Al5In3Ga4As12 (P1)

This crystal was derived from In2GaN3 (Cm; itself made from InN by substitution) by replacing N by As, then replacing 62.5% of the In by Al in an ordered pattern.

Structure relaxed by PBE in a DFT program. Also run on that structure: the hybrid HSEsol.

Computing times, on virtual CPUs of a shared Intel Xeon (Granite Rapids) server
Method | k-points | One run
PBE | 3×3×2 | 5.3 min on 2 CPUs
r2SCAN | 3×3×2 | 2.1 min on 2 CPUs
HSEsol | 2×2×1 | 8.6 min on 2 CPUs
One run is the wall time to compute the 24-atom cell from scratch, at fixed geometry with those k-points, plus any analysis of its bands, orbitals and charges, which differs between methods.

Method | Band gap (eV) | Formation energy (eV/atom) | Volume per atom (Å³)
PBE | 0.56 | −0.359 | 24.94
HSEsol | 1.28 | n/a | n/a

In PBE the gap is direct in this ordered cell; the valence edge is mainly As p; the conduction edge is mainly As s and Ga s. The tight-binding model GFN1-xTB has no result, as it failed a test of convergence.

At 0 K, the machine-learned potential PET-OMat-S finds no imaginary vibration at the zone centre. Its PBE energy of mixing from In2GaAs3 and Al2GaAs3 in the Cm structure is +6 meV/atom.

The crystal is triclinic (P1). Its primitive cell in extended XYZ format, in Å:
24
Lattice="2.0242 -2.0647 7.3919 0.0023 -8.247 0.0026 9.8401 4.1207 0.0847" pbc="T T T"
As 8.653 -4.128 2.307
As 8.838 -0.002 2.282
As 2.013 -6.224 3.848
As 1.943 -2.028 4.016
As 3.343 -4.13 7.088
As 3.485 -8.245 7.186
As 4.626 -4.21 1.596
As 4.607 0.088 1.343
As 5.976 -6.102 4.772
As 6.052 -2.156 4.808
As 9.333 -4.013 6.454
As 9.316 -0.117 6.401
Ga 10.364 -4.102 4.183
Ga 10.467 -0.03 4.192
Ga 3.678 -6.199 5.723
Ga 3.735 -2.055 5.766
Al 3.163 -6.188 1.637
Al 6.362 -4.131 3.353
Al 7.808 -2.067 6.578
Al 8.95 2.054 0.879
Al 9.021 -2.062 0.892
In 3.109 -2.059 1.643
In 6.385 -0.004 3.301
In 7.838 -6.187 6.639